Relaxed structures: CdSnSb2

In CdSnSb2, one Sb atom in 14 (next to 1 Cd and 3 Sn) was replaced by P, S or Se. All runs used one cell of 28 atoms, in which the atoms and the lattice relaxed.

P substituting for Sb (next to 1 Cd and 3 Sn) in CdSnSb2 (R3m), 1 in 14, relaxed in PBEsol:
{"group": "R3", "cell": {"a": 12.153, "c": 22.094}, "sites": [["Cd", "3a", 0, 0, 0.9385], ["Cd", "9b", 0.0474, 0.8074, 0.5828], ["Cd", "9b", 0.1386, 0.4267, 0.9205], ["P", "3a", 0, 0, 0.056], ["Sb", "3a", 0, 0, 0.5601], ["Sb", "9b", 0.0446, 0.8108, 0.225], ["Sb", "9b", 0.0519, 0.8093, 0.7132], ["Sb", "9b", 0.1389, 0.4239, 0.0498], ["Sb", "9b", 0.1483, 0.435, 0.5613], ["Sn", "3a", 0, 0, 0.4344], ["Sn", "9b", 0.0438, 0.821, 0.0992], ["Sn", "9b", 0.1479, 0.4316, 0.4351]]}

S substituting for Sb (next to 1 Cd and 3 Sn) in CdSnSb2 (R3m), 1 in 14, relaxed in PBEsol:
{"group": "R3", "cell": {"a": 12.232, "c": 21.937}, "sites": [["Cd", "3a", 0, 0, 0.7769], ["Cd", "9b", 0.0449, 0.2398, 0.4612], ["Cd", "9b", 0.1398, 0.7123, 0.7999], ["S", "3a", 0, 0, 0.6544], ["Sb", "3a", 0, 0, 0.1535], ["Sb", "9b", 0.0437, 0.2393, 0.331], ["Sb", "9b", 0.0477, 0.2332, 0.8176], ["Sb", "9b", 0.1422, 0.7138, 0.668], ["Sb", "9b", 0.1448, 0.7108, 0.156], ["Sn", "3a", 0, 0, 0.2797], ["Sn", "9b", 0.0463, 0.2327, 0.945], ["Sn", "9b", 0.1469, 0.7133, 0.283]]}

Se substituting for Sb (next to 1 Cd and 3 Sn) in CdSnSb2 (R3m), 1 in 14, relaxed in PBEsol:
{"group": "R3", "cell": {"a": 12.264, "c": 22.004}, "sites": [["Cd", "3a", 0, 0, 0.9309], ["Cd", "9b", 0.0461, 0.8076, 0.5825], ["Cd", "9b", 0.1402, 0.4272, 0.9191], ["Sb", "3a", 0, 0, 0.5608], ["Sb", "9b", 0.0456, 0.8109, 0.2259], ["Sb", "9b", 0.0459, 0.8092, 0.7138], ["Sb", "9b", 0.1392, 0.4293, 0.0493], ["Sb", "9b", 0.146, 0.4314, 0.5628], ["Se", "3a", 0, 0, 0.0584], ["Sn", "3a", 0, 0, 0.4347], ["Sn", "9b", 0.0484, 0.8084, 0.0993], ["Sn", "9b", 0.145, 0.4325, 0.4359]]}
